Relaxed structures: InGaSSe

In InGaSSe, every In atom was replaced by Li or Tl. Each began in the structure of InGaSSe, and the atoms and the lattice relaxed within its symmetry.

InGaSSe (P3m1), relaxed in PBE+D3(BJ) (GPAW):
{"group": "P3m1", "cell": {"a": 3.817, "c": 15.951}, "sites": [["Ga", "1b", "1/3", "2/3", 0.0845], ["Ga", "1b", "1/3", "2/3", 0.9305], ["In", "1a", 0, 0, 0.4052], ["In", "1a", 0, 0, 0.5794], ["S", "1a", 0, 0, 0.1466], ["S", "1c", "2/3", "1/3", 0.3291], ["Se", "1a", 0, 0, 0.8575], ["Se", "1c", "2/3", "1/3", 0.6673]]}

LiGaSSe (P3m1), held on the lattice of InGaSSe, relaxed in PBE+D3(BJ) (GPAW):
{"group": "P3m1", "cell": {"a": 3.817, "c": 15.951}, "sites": [["Ga", "1b", "1/3", "2/3", 0.1293], ["Ga", "1b", "1/3", "2/3", 0.9741], ["Li", "1a", 0, 0, 0.3456], ["Li", "1a", 0, 0, 0.4994], ["S", "1a", 0, 0, 0.1922], ["S", "1c", "2/3", "1/3", 0.4073], ["Se", "1a", 0, 0, 0.901], ["Se", "1c", "2/3", "1/3", 0.5512]]}
